Relaxed structures: LaAg3Zn2

In LaAg3Zn2, one La atom in 6 was replaced by Zr, Ce or Pr. All runs used one cell of 36 atoms, in which the atoms and the lattice relaxed.

LaAg3Zn2 (P63/mmc), relaxed in r2SCAN:
{"group": "P6_3/mmc", "cell": {"a": 4.571, "c": 13.438}, "sites": [["Ag", "2a", 0, 0, 0], ["Ag", "4f", "1/3", "2/3", 0.594], ["La", "2b", 0, 0, 0.25], ["Zn", "4f", "1/3", "2/3", 0.107]]}

LaAg3Zn2 (P63/mmc), relaxed in PBEsol:
{"group": "P6_3/mmc", "cell": {"a": 4.533, "c": 13.174}, "sites": [["Ag", "2a", 0, 0, 0], ["Ag", "4f", "1/3", "2/3", 0.0957], ["La", "2b", 0, 0, 0.25], ["Zn", "4f", "1/3", "2/3", 0.6071]]}

LaAg3Zn2 (P63/mmc), relaxed in r2SCAN+D3(BJ)+SOC:
{"group": "P6_3/mmc", "cell": {"a": 4.541, "c": 13.286}, "sites": [["Ag", "2a", 0, 0, 0], ["Ag", "4f", "1/3", "2/3", 0.5929], ["La", "2b", 0, 0, 0.25], ["Zn", "4f", "1/3", "2/3", 0.1093]]}

LaAg3Zn2 (P63/mmc), relaxed in HISS:
{"group": "P6_3/mmc", "cell": {"a": 4.629, "c": 13.433}, "sites": [["Ag", "2a", 0, 0, 0], ["Ag", "4f", "1/3", "2/3", 0.0945], ["La", "2b", 0, 0, 0.25], ["Zn", "4f", "1/3", "2/3", 0.6072]]}

LaAg3Zn2 (P63/mmc), relaxed in HSE06:
{"group": "P6_3/mmc", "cell": {"a": 4.632, "c": 13.408}, "sites": [["Ag", "2a", 0, 0, 0], ["Ag", "4f", "1/3", "2/3", 0.0969], ["La", "2b", 0, 0, 0.25], ["Zn", "4f", "1/3", "2/3", 0.6063]]}

Zr substituting for La in LaAg3Zn2 (P63/mmc), 1 in 6, relaxed in r2SCAN:
{"group": "P-62m", "cell": {"a": 7.887, "c": 13.131}, "sites": [["Ag", "2e", 0, 0, 0.2658], ["Ag", "4h", "1/3", "2/3", 0.2524], ["Ag", "6i", 0, 0.3316, 0.172], ["Ag", "6i", 0, 0.6556, 0.3459], ["La", "1a", 0, 0, 0], ["La", "2c", "1/3", "2/3", 0], ["La", "2d", "1/3", "2/3", 0.5], ["Zn", "6i", 0, 0.3123, 0.3818], ["Zn", "6i", 0, 0.6667, 0.1403], ["Zr", "1b", 0, 0, 0.5]]}

Zr substituting for La in LaAg3Zn2 (P63/mmc), 1 in 6, relaxed in PBEsol:
{"group": "P-62m", "cell": {"a": 7.834, "c": 12.842}, "sites": [["Ag", "2e", 0, 0, 0.2648], ["Ag", "4h", "1/3", "2/3", 0.2527], ["Ag", "6i", 0, 0.332, 0.1713], ["Ag", "6i", 0, 0.6572, 0.347], ["La", "1a", 0, 0, 0], ["La", "2c", "1/3", "2/3", 0], ["La", "2d", "1/3", "2/3", 0.5], ["Zn", "6i", 0, 0.3144, 0.3826], ["Zn", "6i", 0, 0.6668, 0.1393], ["Zr", "1b", 0, 0, 0.5]]}

Zr substituting for La in LaAg3Zn2 (P63/mmc), 1 in 6, relaxed in r2SCAN+D3(BJ)+SOC:
{"group": "P-62m", "cell": {"a": 7.84, "c": 12.967}, "sites": [["Ag", "2e", 0, 0, 0.2349], ["Ag", "4h", "1/3", "2/3", 0.2474], ["Ag", "6i", 0, 0.3436, 0.154], ["Ag", "6i", 0, 0.6682, 0.3281], ["La", "1b", 0, 0, 0.5], ["La", "2c", "1/3", "2/3", 0], ["La", "2d", "1/3", "2/3", 0.5], ["Zn", "6i", 0, 0.3332, 0.3608], ["Zn", "6i", 0, 0.6868, 0.1175], ["Zr", "1a", 0, 0, 0]]}

Zr substituting for La in LaAg3Zn2 (P63/mmc), 1 in 6, relaxed in HISS:
{"group": "P-62m", "cell": {"a": 7.985, "c": 13.11}, "sites": [["Ag", "2e", 0, 0, 0.2342], ["Ag", "4h", "1/3", "2/3", 0.2469], ["Ag", "6i", 0, 0.3432, 0.1537], ["Ag", "6i", 0, 0.6674, 0.3263], ["La", "1b", 0, 0, 0.5], ["La", "2c", "1/3", "2/3", 0], ["La", "2d", "1/3", "2/3", 0.5], ["Zn", "6i", 0, 0.3325, 0.3602], ["Zn", "6i", 0, 0.688, 0.1165], ["Zr", "1a", 0, 0, 0]]}

Zr substituting for La in LaAg3Zn2 (P63/mmc), 1 in 6, relaxed in HSE06:
{"group": "P-62m", "cell": {"a": 7.99, "c": 13.096}, "sites": [["Ag", "2e", 0, 0, 0.2656], ["Ag", "4h", "1/3", "2/3", 0.253], ["Ag", "6i", 0, 0.3325, 0.1719], ["Ag", "6i", 0, 0.6566, 0.3474], ["La", "1a", 0, 0, 0], ["La", "2c", "1/3", "2/3", 0], ["La", "2d", "1/3", "2/3", 0.5], ["Zn", "6i", 0, 0.3125, 0.383], ["Zn", "6i", 0, 0.6674, 0.1396], ["Zr", "1b", 0, 0, 0.5]]}
